NbTaMo4 (Cmmm)

NbTaMo4 was built from TiTaMo4 (Cmmm) by replacing Ti by Nb.

The geometry is from r2SCAN (500 eV cutoff) under symmetry constraints. Values from the hybrid HSE06 follow a separate relaxation.

Computing times, on virtual CPUs of a shared AMD EPYC server
Method | k-points | One run
r2SCAN | 10×10×9 | 60 s on 1 CPU
r2SCAN+SOC | 10×10×9 | 91 s on 2 CPUs
HSE06 | 8×8×7 | 44 s on 6 CPUs
One run is the wall time to compute the 6-atom cell from scratch, at fixed geometry with those k-points, plus any analysis of its bands, orbitals and charges, which differs between methods.

The plasma energy is the unscreened one, from the bands' slopes on the Fermi surface, which was sampled on a fine grid of its own, and not on the k-mesh. It is not the plasmon's energy, which is shifted by transitions between bands. Among metals that have been measured, Drude fits to optical data mostly come within 10% of such values for simple and noble metals. They are up to about 40% lower for transition metals and their compounds, and lower still for strongly correlated ones. The mean over directions is a root mean square. Spin-orbit coupling can matter with Ta: in tests on metals with 5d elements, it lowered the plasma energy by 5% typically and 17% at most. The resistivity is only the part that phonons cause in a perfect, ordered crystal, by the Boltzmann equation with harmonic phonons and no thermal expansion. In tests, half of 74 compounds measured 1.1 to 2 times r2SCAN's value, or 1.2 to 2.1 times PBEsol's, in part from their defects. A quarter measured more, carbides often several times as much, and a few about a third less than was computed. Spin-orbit coupling is left out, and can matter with Ta: in tests with Ta, W, Re, Ir and Pt, leaving it out put the resistivity 4 to 36% low. The mean over directions is the inverse of the mean conductivity, and is near a polycrystal's value. HSE06 tends to make a metal's bands too wide and its moments too large, so a GGA is often nearer to measurement.

The crystal is orthorhombic (Cmmm). Its primitive cell in POSCAR format:
NbTaMo4
1.0
2.2552 -4.8172 0
2.2552 4.8172 0
0 0 4.5114
Nb Mo Ta
1 4 1
Direct
0 0 0
0.6705 0.3295 0
0.3295 0.6705 0
0.8291 0.1709 0.5
0.1709 0.8291 0.5
0.5 0.5 0.5

Formation energy (eV/atom): r2SCAN gives −0.151, HSE06 gives −0.165
Volume per atom (Å³): r2SCAN gives 16.34, HSE06 gives 16.14
Resistivity from phonons at 300 K (mean over directions), in μΩ cm: r2SCAN gives 4.40
Drude plasma energy (mean over directions), in eV: r2SCAN gives 6.98

It has no band gap in r2SCAN. It has none in HSE06 either.

At 0 K, r2SCAN finds no imaginary vibration in a supercell of 162 atoms.